Crystal record: Y2Sc3InAs6 (Cm)

This crystal was derived from Y2Sc3InN6 (Cm; itself made from ScN by substitution) by replacing N by As.

VASP relaxed the cell in PBE, with PBE PAW potentials (Sc_sv, As, Y_sv, In_d), a 520 eV cutoff, Gaussian smearing of 0.1 eV. That geometry also served for r2SCAN (VASP). A copy was also relaxed with the machine-learned potential PET-OMat-S.

Computing times, on virtual CPUs of a shared server
Method | k-points | One run
PBE (VASP) | 8×4×8 | 3.5 min on 8 CPUs
r2SCAN (VASP) | 8×4×8 | 6.8 min on 8 CPUs
PET-OMat-S | n/a | under 1 s on 1 CPU
One run is the wall time to compute the 12-atom cell from scratch, at fixed geometry with those k-points, plus any analysis of its bands, orbitals and charges, which differs between methods.

The density of states is a broadened average over interpolated bands, and can be 20% or more from the value at the Fermi level itself.

The crystal is monoclinic (Cm). Its primitive cell in extended XYZ format, in Å:
12
Lattice="-3.9992 0 0 0 -1.82 7.778 1.9996 8.7443 0.0167" pbc="T T T"
As -2 4.129 7.004
As 0 1.83 4.62
As 0 7.365 5.833
As -2 -0.46 2.039
As -2 5.139 3.331
As 0 2.755 0.557
Sc 0 4.609 5.162
Sc -2 1.385 6.463
Sc 0 -0.898 3.947
Y -2 2.341 2.611
Y 0 5.548 1.273
In -2 8.713 0.039

At 0 K, PET-OMat-S finds no imaginary vibration in a supercell of 24 atoms.

Property | Method and value
Formation energy (eV/atom) | PBE gives −1.130, PET-OMat-S gives −1.129
Volume per atom (Å³) | PBE gives 22.68, PET-OMat-S gives 22.68
Bulk modulus (GPa) | PET-OMat-S gives 74
Density of states within 0.4 eV of E_F (states/eV per atom) | PBE gives 0.23, r2SCAN gives 0.16

It has no band gap in PBE, and the states at the Fermi level are mainly As p and Sc d.